Relaxed structures: Mg4YPt5

Films of Mg4YPt5 were cut with (110) or (101) faces. Each has the bulk's composition, and bare surfaces. Indices refer to the conventional cell of the ordered crystal (P4/mmm). On the cubic axes of the simpler crystal in which Mg and Y aren't told apart, (110) is of the type {110} and (101) is of the type {510}. The in-plane lattice was held at the bulk's, and all atoms relaxed.

The (110) surface of Mg4YPt5 (P4/mmm), 9.4 Å film, relaxed in r2SCAN:
40
Lattice="14.9741 0 0 0 4.7346 0 0 0 20.0772" pbc="T T F"
Y 0 2.367 6.201
Mg 3.201 2.367 6.456
Mg 6.05 2.367 6.543
Mg 8.924 2.367 6.543
Mg 11.773 2.367 6.456
Pt 1.75 0 6.602
Pt 13.224 0 6.602
Pt 4.586 0 6.743
Pt 10.388 0 6.743
Pt 7.487 0 6.767
Pt 1.622 2.367 8.718
Pt 13.352 2.367 8.718
Y 0 0 8.806
Pt 4.542 2.367 8.84
Pt 10.432 2.367 8.84
Pt 7.487 2.367 8.852
Mg 3.133 0 8.951
Mg 6.027 0 8.958
Mg 8.947 0 8.958
Mg 11.841 0 8.951
Mg 3.133 2.367 11.126
Mg 6.027 2.367 11.119
Mg 8.947 2.367 11.119
Mg 11.841 2.367 11.126
Pt 4.542 0 11.238
Pt 7.487 0 11.225
Pt 10.432 0 11.238
Y 0 2.367 11.271
Pt 1.622 0 11.36
Pt 13.352 0 11.36
Pt 4.586 2.367 13.334
Pt 7.487 2.367 13.31
Pt 10.388 2.367 13.334
Mg 6.05 0 13.534
Mg 8.924 0 13.534
Pt 1.75 2.367 13.475
Pt 13.224 2.367 13.475
Mg 3.201 0 13.621
Mg 11.773 0 13.621
Y 0 0 13.876

The (110) surface of Mg4YPt5 (P4/mmm), 9.4 Å film, relaxed in PBEsol:
40
Lattice="14.8794 0 0 0 4.7183 0 0 0 20.0772" pbc="T T F"
Y 0 2.359 6.235
Mg 3.171 2.359 6.428
Mg 11.708 2.359 6.428
Mg 6.009 2.359 6.52
Mg 8.871 2.359 6.52
Pt 1.72 0 6.636
Pt 13.159 0 6.636
Pt 4.548 0 6.765
Pt 7.44 0 6.787
Pt 10.331 0 6.765
Pt 1.598 2.359 8.698
Pt 13.282 2.359 8.698
Y 0 0 8.832
Pt 4.507 2.359 8.814
Pt 7.44 2.359 8.83
Pt 10.372 2.359 8.814
Mg 3.103 0 8.975
Mg 5.985 0 8.98
Mg 8.894 0 8.98
Mg 11.777 0 8.975
Mg 3.103 2.359 11.102
Mg 5.985 2.359 11.097
Mg 8.894 2.359 11.097
Mg 11.777 2.359 11.102
Pt 7.44 0 11.247
Y 0 2.359 11.245
Pt 4.507 0 11.264
Pt 10.372 0 11.264
Pt 1.598 0 11.379
Pt 13.282 0 11.379
Pt 4.548 2.359 13.312
Pt 7.44 2.359 13.29
Pt 10.331 2.359 13.312
Pt 1.72 2.359 13.441
Pt 13.159 2.359 13.441
Mg 3.171 0 13.649
Mg 6.009 0 13.557
Mg 8.871 0 13.557
Mg 11.708 0 13.649
Y 0 0 13.842

The (101) surface of Mg4YPt5 (P4/mmm), 9.8 Å film, relaxed in r2SCAN:
30
Lattice="15.3438 0 0 0 3.3479 0 0 0 22.1423" pbc="T T F"
Pt 1.473 1.674 6.684
Mg 8.3 0 6.837
Mg 11.398 0 7.297
Y 14.8 0 7.532
Pt 4.131 1.674 7.522
Pt 6.775 1.674 8.04
Pt 9.714 1.674 8.418
Mg 2.364 0 8.581
Pt 12.761 1.674 8.877
Mg 5.062 0 9.301
Mg 7.96 0 9.795
Pt 0.468 1.674 9.772
Mg 10.868 0 10.31
Pt 3.25 1.674 10.578
Y 13.875 0 11.071
Pt 6.203 1.674 11.071
Pt 9.156 1.674 11.565
Mg 1.538 0 11.832
Mg 4.446 0 12.347
Pt 11.938 1.674 12.37
Mg 7.344 0 12.841
Pt 14.989 1.674 13.266
Mg 10.042 0 13.561
Pt 2.692 1.674 13.724
Pt 5.631 1.674 14.102
Y 12.949 0 14.61
Pt 8.275 1.674 14.62
Mg 1.008 0 14.845
Mg 4.106 0 15.305
Pt 10.933 1.674 15.459

The (101) surface of Mg4YPt5 (P4/mmm), 9.8 Å film, relaxed in PBEsol:
30
Lattice="15.2488 0 0 0 3.3363 0 0 0 22.1423" pbc="T T F"
Pt 1.461 1.668 6.717
Mg 8.255 0 6.828
Mg 11.343 0 7.29
Y 14.703 0 7.546
Pt 4.099 1.668 7.52
Pt 6.731 1.668 8.046
Pt 9.663 1.668 8.434
Mg 2.342 0 8.604
Pt 12.696 1.668 8.901
Mg 5.029 0 9.305
Mg 7.916 0 9.792
Pt 0.445 1.668 9.762
Mg 10.818 0 10.312
Pt 3.226 1.668 10.583
Y 13.789 0 11.071
Pt 6.165 1.668 11.071
Pt 9.104 1.668 11.559
Mg 1.511 0 11.831
Mg 4.414 0 12.35
Pt 11.884 1.668 12.38
Mg 7.301 0 12.838
Pt 14.882 1.668 13.242
Mg 9.988 0 13.538
Pt 2.666 1.668 13.708
Pt 5.598 1.668 14.096
Y 12.875 0 14.596
Pt 8.23 1.668 14.622
Mg 0.986 0 14.852
Mg 4.074 0 15.314
Pt 10.868 1.668 15.426
